Relaxed structures: FeMg3S8

The amount of N in FeMg3S8 was varied, by putting it in place of one S atom (next to 1 S) in cells of 24 and 12 atoms. In each cell the atoms and the lattice relaxed.

FeMg3S8 (R-3), relaxed in PBE (Quantum ESPRESSO):
{"group": "R-3", "cell": {"a": 8.384, "c": 10.348}, "sites": [["Fe", "3a", 0, 0, 0], ["Mg", "9e", 0, 0.5, 0], ["S", "6c", 0, 0, 0.3992], ["S", "18f", 0.0326, 0.2478, 0.8767]]}

FeMg3S8 (R-3), relaxed in LAK (VASP):
{"group": "R-3", "cell": {"a": 8.455, "c": 10.398}, "sites": [["Fe", "3a", 0, 0, 0], ["Mg", "9e", 0, 0.5, 0], ["S", "6c", 0, 0, 0.4008], ["S", "18f", 0.036, 0.2548, 0.8734]]}

FeMg3S8 (R-3), relaxed in r2SCAN (GPAW):
{"group": "R-3", "cell": {"a": 8.378, "c": 10.318}, "sites": [["Fe", "3a", 0, 0, 0], ["Mg", "9e", 0, 0.5, 0], ["S", "6c", 0, 0, 0.3994], ["S", "18f", 0.0338, 0.25, 0.8757]]}

N substituting for S (next to 1 S) in FeMg3S8 (R-3), 6.25% N, spin-polarized, relaxed in PBEsol (GPAW):
{"group": "R3", "cell": {"a": 8.124, "c": 20.503}, "sites": [["Fe", "3a", 0, 0, 0.0011], ["Fe", "3a", 0, 0, 0.5009], ["Mg", "9b", 0.0462, 0.525, 0.4955], ["Mg", "9b", 0.1683, 0.831, 0.3339], ["N", "3a", 0, 0, 0.7983], ["S", "3a", 0, 0, 0.1951], ["S", "3a", 0, 0, 0.2964], ["S", "3a", 0, 0, 0.714], ["S", "9b", 0.0301, 0.782, 0.5619], ["S", "9b", 0.0323, 0.7836, 0.0624], ["S", "9b", 0.1162, 0.4202, 0.6056], ["S", "9b", 0.1164, 0.4215, 0.1053]]}

N substituting for S (next to 1 S) in FeMg3S8 (R-3), 12.5% N, spin-polarized, relaxed in PBEsol (GPAW):
{"group": "R3", "cell": {"a": 8.033, "c": 10.155}, "sites": [["Fe", "3a", 0, 0, 0.9954], ["Mg", "9b", 0.0464, 0.5201, 0.0087], ["N", "3a", 0, 0, 0.4133], ["S", "3a", 0, 0, 0.5801], ["S", "9b", 0.0301, 0.2491, 0.8739], ["S", "9b", 0.1145, 0.6925, 0.7878]]}

N substituting for S (next to 1 S) in FeMg3S8 (R-3), 12.5% N, spin-polarized, relaxed in PBE (Quantum ESPRESSO):
{"group": "R3", "cell": {"a": 8.15, "c": 10.246}, "sites": [["Fe", "3a", 0, 0, 0.9956], ["Mg", "9b", 0.0474, 0.5208, 0.0091], ["N", "3a", 0, 0, 0.4119], ["S", "3a", 0, 0, 0.5783], ["S", "9b", 0.0316, 0.2503, 0.874], ["S", "9b", 0.1149, 0.694, 0.7882]]}

N substituting for S (next to 1 S) in FeMg3S8 (R-3), 12.5% N, spin-polarized, relaxed in r2SCAN (GPAW) (doubtful):
{"group": "R3", "cell": {"a": 8.208, "c": 10.229}, "sites": [["Fe", "3a", 0, 0, 0.9958], ["Mg", "9b", 0.0492, 0.5219, 0.01], ["N", "3a", 0, 0, 0.4097], ["S", "3a", 0, 0, 0.5774], ["S", "9b", 0.034, 0.2545, 0.8724], ["S", "9b", 0.1137, 0.6968, 0.79]]}
